Relaxed structures: Ti4GaC3

Biaxial strain was applied to Ti4GaC3 in the (0001) plane. Positive strain is tensile. Indices refer to the conventional cell of the ordered crystal (P63/mmc). The atoms and the rest of the lattice relaxed, so that the only stress is the imposed one.

Ti4GaC3 (P63/mmc), relaxed in r2SCAN (VASP):
{"group": "P6_3/mmc", "cell": {"a": 3.083, "c": 23.192}, "sites": [["C", "2a", 0, 0, 0], ["C", "4f", "1/3", "2/3", 0.6099], ["Ga", "2c", "1/3", "2/3", 0.25], ["Ti", "4e", 0, 0, 0.1556], ["Ti", "4f", "1/3", "2/3", 0.0518]]}

Ti4GaC3 (P63/mmc), relaxed in PBEsol (VASP):
{"group": "P6_3/mmc", "cell": {"a": 3.059, "c": 23.021}, "sites": [["C", "2a", 0, 0, 0], ["C", "4f", "1/3", "2/3", 0.6094], ["Ga", "2c", "1/3", "2/3", 0.25], ["Ti", "4e", 0, 0, 0.1552], ["Ti", "4f", "1/3", "2/3", 0.0517]]}

Ti4GaC3 (P63/mmc), -2% biaxial strain in the (0001) plane, relaxed in r2SCAN (VASP):
{"group": "P6_3/mmc", "cell": {"a": 3.022, "c": 23.423}, "sites": [["C", "2a", 0, 0, 0], ["C", "4f", "1/3", "2/3", 0.6096], ["Ga", "2c", "1/3", "2/3", 0.25], ["Ti", "4e", 0, 0, 0.1557], ["Ti", "4f", "1/3", "2/3", 0.0518]]}

Ti4GaC3 (P63/mmc), -2% biaxial strain in the (0001) plane, relaxed in PBEsol (VASP):
{"group": "P6_3/mmc", "cell": {"a": 2.997, "c": 23.265}, "sites": [["C", "2a", 0, 0, 0], ["C", "4f", "1/3", "2/3", 0.6091], ["Ga", "2c", "1/3", "2/3", 0.25], ["Ti", "4e", 0, 0, 0.1555], ["Ti", "4f", "1/3", "2/3", 0.0518]]}

Ti4GaC3 (P63/mmc), -1% biaxial strain in the (0001) plane, relaxed in r2SCAN (VASP):
{"group": "P6_3/mmc", "cell": {"a": 3.053, "c": 23.306}, "sites": [["C", "2a", 0, 0, 0], ["C", "4f", "1/3", "2/3", 0.6097], ["Ga", "2c", "1/3", "2/3", 0.25], ["Ti", "4e", 0, 0, 0.1557], ["Ti", "4f", "1/3", "2/3", 0.0518]]}

Ti4GaC3 (P63/mmc), -1% biaxial strain in the (0001) plane, relaxed in PBEsol (VASP):
{"group": "P6_3/mmc", "cell": {"a": 3.028, "c": 23.142}, "sites": [["C", "2a", 0, 0, 0], ["C", "4f", "1/3", "2/3", 0.6093], ["Ga", "2c", "1/3", "2/3", 0.25], ["Ti", "4e", 0, 0, 0.1553], ["Ti", "4f", "1/3", "2/3", 0.0517]]}

Ti4GaC3 (P63/mmc), +1% biaxial strain in the (0001) plane, relaxed in r2SCAN (VASP):
{"group": "P6_3/mmc", "cell": {"a": 3.114, "c": 23.079}, "sites": [["C", "2a", 0, 0, 0], ["C", "4f", "1/3", "2/3", 0.6101], ["Ga", "2c", "1/3", "2/3", 0.25], ["Ti", "4e", 0, 0, 0.1555], ["Ti", "4f", "1/3", "2/3", 0.0518]]}

Ti4GaC3 (P63/mmc), +1% biaxial strain in the (0001) plane, relaxed in PBEsol (VASP):
{"group": "P6_3/mmc", "cell": {"a": 3.089, "c": 22.902}, "sites": [["C", "2a", 0, 0, 0], ["C", "4f", "1/3", "2/3", 0.6096], ["Ga", "2c", "1/3", "2/3", 0.25], ["Ti", "4e", 0, 0, 0.1551], ["Ti", "4f", "1/3", "2/3", 0.0517]]}

Ti4GaC3 (P63/mmc), +2% biaxial strain in the (0001) plane, relaxed in r2SCAN (VASP):
{"group": "P6_3/mmc", "cell": {"a": 3.145, "c": 22.967}, "sites": [["C", "2a", 0, 0, 0], ["C", "4f", "1/3", "2/3", 0.6102], ["Ga", "2c", "1/3", "2/3", 0.25], ["Ti", "4e", 0, 0, 0.1554], ["Ti", "4f", "1/3", "2/3", 0.0517]]}

Ti4GaC3 (P63/mmc), +2% biaxial strain in the (0001) plane, relaxed in PBEsol (VASP):
{"group": "P6_3/mmc", "cell": {"a": 3.12, "c": 22.783}, "sites": [["C", "2a", 0, 0, 0], ["C", "4f", "1/3", "2/3", 0.6097], ["Ga", "2c", "1/3", "2/3", 0.25], ["Ti", "4e", 0, 0, 0.155], ["Ti", "4f", "1/3", "2/3", 0.0516]]}

Ti4GaC3 (P63/mmc), +2% biaxial strain in the (0001) plane, other dimensions held, relaxed in r2SCAN (VASP):
{"group": "P6_3/mmc", "cell": {"a": 3.145, "c": 23.192}, "sites": [["C", "2a", 0, 0, 0], ["C", "4f", "1/3", "2/3", 0.6099], ["Ga", "2c", "1/3", "2/3", 0.25], ["Ti", "4e", 0, 0, 0.1548], ["Ti", "4f", "1/3", "2/3", 0.0515]]}

Ti4GaC3 (P63/mmc), +2% biaxial strain in the (0001) plane, other dimensions held, relaxed in PBEsol (VASP):
{"group": "P6_3/mmc", "cell": {"a": 3.12, "c": 23.021}, "sites": [["C", "2a", 0, 0, 0], ["C", "4f", "1/3", "2/3", 0.6093], ["Ga", "2c", "1/3", "2/3", 0.25], ["Ti", "4e", 0, 0, 0.1543], ["Ti", "4f", "1/3", "2/3", 0.0514]]}
